Relaxed structures: HfTi4Se10

A uniaxial stress strained HfTi4Se10 along [1-100]. Positive strain is tensile. The atoms and the rest of the lattice relaxed, so that the only stress is the imposed one.

HfTi4Se10 (P-3m1), -1.5% uniaxial strain along [1-100], relaxed in PBE+D3(BJ) (VASP):
{"group": "C2/m", "cell": {"a": 6.029, "b": 3.545, "c": 29.491, "beta": 90.33}, "sites": [["Hf", "2c", 0, 0, 0.5], ["Se", "4i", 0.1663, 0.5, 0.5568], ["Se", "4i", 0.1667, 0.5, 0.756], ["Se", "4i", 0.1667, 0.5, 0.9535], ["Se", "4i", 0.1667, 0.5, 0.151], ["Se", "4i", 0.1668, 0.5, 0.3486], ["Ti", "4i", 0, 0, 0.0987], ["Ti", "4i", 0.0001, 0, 0.7037]]}

HfTi4Se10 (P-3m1), -0.75% uniaxial strain along [1-100], relaxed in PBE+D3(BJ) (VASP):
{"group": "C2/m", "cell": {"a": 6.075, "b": 3.539, "c": 29.451, "beta": 90.17}, "sites": [["Hf", "2c", 0, 0, 0.5], ["Se", "4i", 0.1665, 0.5, 0.5567], ["Se", "4i", 0.1667, 0.5, 0.7559], ["Se", "4i", 0.1667, 0.5, 0.9535], ["Se", "4i", 0.1667, 0.5, 0.1509], ["Se", "4i", 0.1667, 0.5, 0.3484], ["Ti", "4i", 0, 0, 0.0987], ["Ti", "4i", 0, 0, 0.7037]]}

HfTi4Se10 (P-3m1), +0.75% uniaxial strain along [1-100], relaxed in PBE+D3(BJ) (VASP):
{"group": "C2/m", "cell": {"a": 6.167, "b": 3.528, "c": 29.373, "beta": 90.16}, "sites": [["Hf", "2c", 0, 0, 0.5], ["Se", "4i", 0.1665, 0.5, 0.6518], ["Se", "4i", 0.1666, 0.5, 0.8493], ["Se", "4i", 0.1666, 0.5, 0.0467], ["Se", "4i", 0.1667, 0.5, 0.2442], ["Se", "4i", 0.1668, 0.5, 0.4435], ["Ti", "4i", 0, 0, 0.0987], ["Ti", "4i", 0.0001, 0, 0.7038]]}

HfTi4Se10 (P-3m1), +1.5% uniaxial strain along [1-100], relaxed in PBE+D3(BJ) (VASP):
{"group": "C2/m", "cell": {"a": 6.213, "b": 3.523, "c": 29.329, "beta": 90.33}, "sites": [["Hf", "2c", 0, 0, 0.5], ["Se", "4i", 0.1662, 0.5, 0.6519], ["Se", "4i", 0.1665, 0.5, 0.8494], ["Se", "4i", 0.1666, 0.5, 0.0467], ["Se", "4i", 0.1669, 0.5, 0.2442], ["Se", "4i", 0.1669, 0.5, 0.4436], ["Ti", "4i", 0, 0, 0.0987], ["Ti", "4i", 0.0004, 0, 0.7038]]}

HfTi4Se10 (P-3m1), +1.5% uniaxial strain along [1-100], other dimensions held, relaxed in PBE+D3(BJ) (VASP):
{"group": "C2/m", "cell": {"a": 6.213, "b": 3.534, "c": 29.412, "beta": 90.0}, "sites": [["Hf", "2c", 0, 0, 0.5], ["Se", "4i", 0.1674, 0.5, 0.652], ["Se", "4i", 0.1676, 0.5, 0.8496], ["Se", "4i", 0.1676, 0.5, 0.0469], ["Se", "4i", 0.1678, 0.5, 0.2444], ["Se", "4i", 0.1681, 0.5, 0.4438], ["Ti", "4i", 0, 0, 0.0987], ["Ti", "4i", 0.0003, 0, 0.7038]]}
